Crystal record: Ta3Mo3C4 (P4mm)

The starting structure is that of Ta3Mo3N4 (P4mm), with N replaced by C.

The geometry is from r2SCAN (our DFT code, 500 eV cutoff) under symmetry constraints. Single-point runs followed with the hybrid HSE06 (our DFT code). Values from PBEsol (our DFT code) follow a separate relaxation.

Computing times, on virtual CPUs of a shared AMD EPYC server
Method | k-points | One run
r2SCAN (our DFT code) | 11×11×3 | 62 s on 1 CPU
r2SCAN (VASP) | 11×11×3 | not given
PBEsol (our DFT code) | 11×11×3 | 37 s on 1 CPU
r2SCAN+SOC (our DFT code) | 11×11×3 | 2.1 min on 1 CPU
HSE06 (our DFT code) | 10×10×3 | 63 s on 6 CPUs
One run is the wall time to compute the 10-atom cell from scratch, at fixed geometry with those k-points, plus any analysis of its bands, orbitals and charges, which differs between methods.

The formation energy's elemental references include diamond-cubic C. HSE06 tends to make a metal's bands too wide and its moments too large, so a GGA is often nearer to measurement. The density of states is a broadened average over interpolated bands, and can be 20% or more from the value at the Fermi level itself.

Tetragonal, P4mm (No. 99), with a = 3.117 Å, c = 12.555 Å
C 1b (1/2, 1/2, 0.3312), 1a (0, 0, 0.8332), 1a (0, 0, 0.1675), 1b (1/2, 1/2, 0.6676)
Mo 1a (0, 0, 0.0040), 1b (1/2, 1/2, 0.4996), 1b (1/2, 1/2, 0.1615)
Ta 1a (0, 0, 0.6617), 1a (0, 0, 0.3359), 1b (1/2, 1/2, 0.8379)

Formation energy (eV/atom): r2SCAN gives −0.376, PBEsol gives −0.363
Volume per atom (Å³): r2SCAN gives 12.20, PBEsol gives 12.00
Bulk modulus (GPa): PBEsol gives 299
Density of states at E_F (states/eV per atom): r2SCAN gives 0.50, HSE06 gives 0.43, PBEsol gives 0.50
Shear modulus (GPa): PBEsol gives 174
Debye temperature from elasticity (K): PBEsol gives 547

It has no band gap in r2SCAN, and the states at the Fermi level are mainly Mo d and Ta d. It has none in HSE06 either. The machine-learned potential PET-OMat-S disagrees on the shear modulus, giving 111 GPa.

At 0 K, PBEsol finds no imaginary vibration at the zone centre, though the machine-learned potential PET-OMat-S finds it unstable, with imaginary vibration in a supercell of 40 atoms (down to 42i cm⁻¹).